Relaxed structures: Ti2MnFe

Films of Ti2MnFe with (110) faces were cut to different thicknesses. Each has the bulk's composition, and bare surfaces. The in-plane lattice was held at the bulk's, and all atoms relaxed.

Ti2MnFe (P4/mmm), spin-polarized, relaxed in r2SCAN (doubtful):
{"group": "P4/mmm", "cell": {"a": 2.972, "c": 6.004}, "sites": [["Fe", "1d", 0.5, 0.5, 0.5], ["Mn", "1c", 0.5, 0.5, 0], ["Ti", "2g", 0, 0, 0.2542]]}

The (110) surface of Ti2MnFe (P4/mmm), 4.1 Å film, spin-polarized, relaxed in PBEsol:
8
Lattice="5.8675 0 0 0 4.1403 0 0 0 15.0703" pbc="T T F"
Ti 1.529 2.07 6.424
Ti 4.338 2.07 6.424
Fe 2.934 0 6.732
Mn 0 0 6.779
Mn 0 2.07 8.291
Fe 2.934 2.07 8.338
Ti 1.529 0 8.646
Ti 4.338 0 8.646

The (110) surface of Ti2MnFe (P4/mmm), 4.1 Å film, spin-polarized, relaxed in r2SCAN (doubtful):
8
Lattice="6.0048 0 0 0 4.2041 0 0 0 15.0703" pbc="T T F"
Ti 1.539 2.102 6.357
Ti 4.466 2.102 6.357
Mn 0 0 6.658
Fe 3.002 0 6.713
Mn 0 2.102 8.412
Fe 3.002 2.102 8.357
Ti 1.539 0 8.713
Ti 4.466 0 8.713

The (110) surface of Ti2MnFe (P4/mmm), 6.2 Å film, spin-polarized, relaxed in PBEsol:
12
Lattice="5.8675 0 0 0 4.1403 0 0 0 17.1405" pbc="T T F"
Ti 1.489 2.07 6.466
Ti 4.378 2.07 6.466
Mn 0 0 6.556
Fe 2.934 0 6.636
Ti 1.481 0 8.57
Ti 4.386 0 8.57
Mn 0 2.07 8.57
Fe 2.934 2.07 8.57
Fe 2.934 0 10.504
Mn 0 0 10.585
Ti 1.489 2.07 10.674
Ti 4.378 2.07 10.674

The (110) surface of Ti2MnFe (P4/mmm), 6.2 Å film, spin-polarized, relaxed in r2SCAN (doubtful):
12
Lattice="6.0048 0 0 0 4.2041 0 0 0 17.1405" pbc="T T F"
Ti 1.546 2.102 6.353
Ti 4.459 2.102 6.353
Mn 0 0 6.48
Fe 3.002 0 6.537
Ti 1.559 0 8.57
Ti 4.445 0 8.57
Mn 0 2.102 8.57
Fe 3.002 2.102 8.57
Fe 3.002 0 10.603
Mn 0 0 10.661
Ti 1.546 2.102 10.787
Ti 4.459 2.102 10.787

The (110) surface of Ti2MnFe (P4/mmm), 8.3 Å film, spin-polarized, relaxed in PBEsol:
16
Lattice="5.8675 0 0 0 4.1403 0 0 0 19.2108" pbc="T T F"
Ti 1.496 2.07 6.476
Ti 4.372 2.07 6.476
Mn 0 0 6.573
Fe 2.934 0 6.658
Mn 0 2.07 8.513
Fe 2.934 2.07 8.545
Ti 1.472 0 8.586
Ti 4.396 0 8.586
Ti 1.472 2.07 10.625
Ti 4.396 2.07 10.625
Mn 0 0 10.697
Fe 2.934 0 10.666
Mn 0 2.07 12.638
Fe 2.934 2.07 12.553
Ti 1.496 0 12.735
Ti 4.372 0 12.735

The (110) surface of Ti2MnFe (P4/mmm), 8.3 Å film, spin-polarized, relaxed in r2SCAN (doubtful):
16
Lattice="6.0048 0 0 0 4.2041 0 0 0 19.2108" pbc="T T F"
Ti 1.56 2.102 6.305
Ti 4.444 2.102 6.305
Mn 0 0 6.458
Fe 3.002 0 6.493
Ti 1.556 0 8.541
Ti 4.449 0 8.541
Mn 0 2.102 8.478
Fe 3.002 2.102 8.49
Mn 0 0 10.733
Fe 3.002 0 10.721
Ti 1.556 2.102 10.669
Ti 4.449 2.102 10.669
Fe 3.002 2.102 12.718
Mn 0 2.102 12.753
Ti 1.56 0 12.906
Ti 4.444 0 12.906
